Relaxed structures: SnSi3C4

Films of SnSi3C4 with (11-20) faces were cut to different thicknesses. Each has the bulk's composition, and bare surfaces. Indices refer to the conventional cell of the ordered crystal (P3m1). The in-plane lattice was held at the bulk's, and all atoms relaxed.

The (11-20) surface of SnSi3C4 (P3m1), 4.8 Å film, relaxed in PBEsol (VASP):
24
Lattice="10.5352 0 0 0 5.5406 0 0 0 16.199" pbc="T T F"
C 5.031 2.838 6.203
Sn 5.924 0.922 6.319
C 8.005 0.979 6.631
C 0.004 2.81 6.583
Si 3.314 2.965 6.702
C 2.502 4.576 6.658
Si 8.779 2.577 6.796
Si 0.748 4.435 6.791
Si 3.205 0.043 8.099
C 5.063 0.03 8.099
Si 8.629 0.016 8.099
C 0 0.054 8.099
C 2.581 1.85 8.099
Si 0.676 1.857 8.099
Sn 5.86 3.601 8.099
C 8.027 3.747 8.099
Si 8.779 2.577 9.403
Si 0.748 4.435 9.408
Si 3.314 2.965 9.497
C 2.502 4.576 9.541
C 8.005 0.979 9.568
C 0.004 2.81 9.616
Sn 5.924 0.922 9.88
C 5.031 2.838 9.996

The (11-20) surface of SnSi3C4 (P3m1), 6.4 Å film, relaxed in PBEsol (VASP):
32
Lattice="10.5352 0 0 0 5.5406 0 0 0 17.7984" pbc="T T F"
C 5 2.874 6.093
Sn 5.937 1.013 6.389
C 0.01 2.789 6.598
C 7.983 1.004 6.685
Si 3.308 2.939 6.735
C 2.491 4.536 6.736
Si 8.802 2.585 6.832
Si 0.751 4.389 6.924
C 5.05 0.018 8.046
Si 0.689 1.833 8.032
Sn 5.9 3.644 7.951
C 0.018 0.033 8.137
Si 3.199 0.021 8.086
Si 8.649 0.004 8.075
C 2.597 1.83 8.069
C 8.055 3.733 8.072
C 8.055 0.963 9.727
C 0.018 2.803 9.661
Si 3.199 2.791 9.712
Si 8.649 2.774 9.723
C 2.597 4.6 9.73
Sn 5.9 0.874 9.848
C 5.05 2.789 9.752
Si 0.689 4.603 9.766
Si 0.751 1.619 10.875
Si 8.802 5.355 10.967
Si 3.308 0.169 11.064
C 2.491 1.765 11.063
C 7.983 3.774 11.114
C 0.01 0.019 11.201
Sn 5.937 3.784 11.41
C 5 0.103 11.705

The (11-20) surface of SnSi3C4 (P3m1), 8.0 Å film, relaxed in PBEsol (VASP):
40
Lattice="10.5352 0 0 0 5.5406 0 0 0 19.3979" pbc="T T F"
C 4.974 2.862 6.049
Sn 5.94 1.013 6.317
C 0.013 2.78 6.618
C 7.974 1.001 6.684
Si 3.296 2.94 6.735
C 2.479 4.537 6.72
Si 8.81 2.571 6.846
Si 0.748 4.386 6.918
Sn 5.888 3.638 7.91
C 5.041 0.011 7.963
C 0.016 0.041 8.145
Si 3.189 0.011 8.093
Si 8.65 0.016 8.101
C 2.594 1.831 8.112
Si 0.685 1.851 8.094
C 8.058 3.733 8.107
Sn 5.933 0.879 9.699
C 8.107 0.921 9.699
C 0.074 2.771 9.699
Si 3.212 2.803 9.699
C 5.068 2.794 9.699
Si 8.685 2.761 9.699
Si 0.692 4.624 9.699
C 2.614 4.655 9.699
C 0.016 0.041 11.253
Si 3.189 0.011 11.304
Si 8.65 0.016 11.297
C 2.594 1.831 11.286
Si 0.685 1.851 11.304
C 8.058 3.733 11.291
C 5.041 0.011 11.435
Sn 5.888 3.638 11.488
Si 0.748 4.386 12.48
Si 8.81 2.571 12.551
C 7.974 1.001 12.714
Si 3.296 2.94 12.663
C 2.479 4.537 12.678
C 0.013 2.78 12.78
Sn 5.94 1.013 13.081
C 4.974 2.862 13.349
